Tetragonal Y4In2O from first principles

The starting structure is a calculated one from the Alexandria database (agm001075636).

Structure relaxed by PBEsol in our DFT code. Relaxed separately: the hybrid HSE06 (our DFT code), the machine-learned potential MACE-MPA-0 and r2SCAN (our DFT code).

Computing times, on virtual CPUs of a shared AMD EPYC server
Method | k-points | One run
PBEsol (our DFT code) | 9×9×9 | 31 s on 1 CPU
r2SCAN (our DFT code) | 9×9×9 | 59 s on 1 CPU
OFR2 (VASP) | 9×9×9 | not given
HSE12 (our DFT code) | 7×7×7 | 37 s on 8 CPUs
HSE06 (our DFT code) | 7×7×7 | 35 s on 8 CPUs
MACE-MPA-0 | n/a | under 1 s on 1 CPU
One run is the wall time to compute the 7-atom cell from scratch, at fixed geometry with those k-points, plus any analysis of its bands, orbitals and charges, which differs between methods.

HSE06 tends to make a metal's bands too wide and its moments too large, so a GGA is often nearer to measurement. The density of states is a broadened average over interpolated bands, and can be 20% or more from the value at the Fermi level itself. A review of the runs doubts the density of states, as the average over energy may be far from the value at the Fermi level itself, and can even change the other way.

Property | Method and value
Formation energy (eV/atom) | PBEsol gives −1.196, HSE06 gives −1.261, MACE-MPA-0 gives −1.162, r2SCAN gives −1.317
Volume per atom (Å³) | PBEsol gives 24.31, HSE06 gives 25.20, MACE-MPA-0 gives 25.22, r2SCAN gives 25.20
Bulk modulus (GPa) | PBEsol gives 72, MACE-MPA-0 gives 58
Density of states at E_F (states/eV per atom) | PBEsol gives 0.51, HSE06 gives 0.18, r2SCAN gives 0.30
Shear modulus (GPa) | PBEsol gives 38, MACE-MPA-0 gives 30
Debye temperature from elasticity (K) | PBEsol gives 291, MACE-MPA-0 gives 259
Highest phonon at Γ (cm⁻¹) | PBEsol gives 428, HSE06 gives 402, MACE-MPA-0 gives 364

It has no band gap in PBEsol, and the states at the Fermi level are mainly Y d. It has none in HSE12 or HSE06 either.

At 0 K, PBEsol finds no imaginary vibration in a supercell of 189 atoms.

data_Y4In2O
_symmetry_space_group_name_H-M 'I4/mmm'
_symmetry_Int_Tables_number 139
_cell_length_a 4.586
_cell_length_b 4.586
_cell_length_c 16.178
_cell_angle_alpha 90
_cell_angle_beta 90
_cell_angle_gamma 90
loop_
_atom_site_label
_atom_site_fract_x
_atom_site_fract_y
_atom_site_fract_z
O1 0 0 0
Y1 0 0.5 0
Y2 0 0 0.1689
In1 0 0 0.3618